Relaxed structures: MoSn3S8

Biaxial strain was applied to MoSn3S8 in the (0001) plane. Positive strain is tensile. Indices refer to the conventional cell of the ordered crystal (R-3m). On the cubic axes of the simpler crystal in which Mo and Sn aren't told apart, (0001) is of the type {111}. The atoms and the rest of the lattice relaxed, so that the only stress is the imposed one.

MoSn3S8 (R-3m), -1.2% biaxial strain in the (0001) plane, relaxed in r2SCAN (VASP):
{"group": "R-3m", "cell": {"a": 7.308, "c": 17.761}, "sites": [["Mo", "3a", 0, 0, 0], ["S", "6c", 0, 0, 0.2506], ["S", "18h", 0.0188, 0.5094, 0.7453], ["Sn", "9d", 0, 0.5, 0.5]]}

MoSn3S8 (R-3m), -1.2% biaxial strain in the (0001) plane, relaxed in PBE (GPAW):
{"group": "R-3m", "cell": {"a": 7.403, "c": 17.833}, "sites": [["Mo", "3a", 0, 0, 0], ["S", "6c", 0, 0, 0.2509], ["S", "18h", 0.0215, 0.5108, 0.7446], ["Sn", "9d", 0, 0.5, 0.5]]}

MoSn3S8 (R-3m), +1.2% biaxial strain in the (0001) plane, relaxed in r2SCAN (VASP):
{"group": "R-3m", "cell": {"a": 7.486, "c": 17.592}, "sites": [["Mo", "3a", 0, 0, 0], ["S", "6c", 0, 0, 0.2502], ["S", "18h", 0.0253, 0.5126, 0.7455], ["Sn", "9d", 0, 0.5, 0.5]]}

MoSn3S8 (R-3m), +1.2% biaxial strain in the (0001) plane, relaxed in PBE (GPAW):
{"group": "R-3m", "cell": {"a": 7.582, "c": 17.665}, "sites": [["Mo", "3a", 0, 0, 0], ["S", "6c", 0, 0, 0.2503], ["S", "18h", 0.0282, 0.5141, 0.7448], ["Sn", "9d", 0, 0.5, 0.5]]}

MoSn3S8 (R-3m), +2.4% biaxial strain in the (0001) plane, relaxed in r2SCAN (VASP):
{"group": "R-3m", "cell": {"a": 7.575, "c": 17.504}, "sites": [["Mo", "3a", 0, 0, 0], ["S", "6c", 0, 0, 0.25], ["S", "18h", 0.0285, 0.5142, 0.7456], ["Sn", "9d", 0, 0.5, 0.5]]}

MoSn3S8 (R-3m), +2.4% biaxial strain in the (0001) plane, relaxed in PBE (GPAW):
{"group": "R-3m", "cell": {"a": 7.672, "c": 17.577}, "sites": [["Mo", "3a", 0, 0, 0], ["S", "6c", 0, 0, 0.25], ["S", "18h", 0.0314, 0.5157, 0.7449], ["Sn", "9d", 0, 0.5, 0.5]]}

MoSn3S8 (R-3m), +2.4% biaxial strain in the (0001) plane, other dimensions held, relaxed in r2SCAN (VASP):
{"group": "R-3m", "cell": {"a": 7.575, "c": 17.672}, "sites": [["Mo", "3a", 0, 0, 0], ["S", "6c", 0, 0, 0.2491], ["S", "18h", 0.0293, 0.5147, 0.7457], ["Sn", "9d", 0, 0.5, 0.5]]}

MoSn3S8 (R-3m), +2.4% biaxial strain in the (0001) plane, other dimensions held, relaxed in PBE (GPAW):
{"group": "R-3m", "cell": {"a": 7.672, "c": 17.755}, "sites": [["Mo", "3a", 0, 0, 0], ["S", "6c", 0, 0, 0.249], ["S", "18h", 0.0324, 0.5162, 0.7449], ["Sn", "9d", 0, 0.5, 0.5]]}
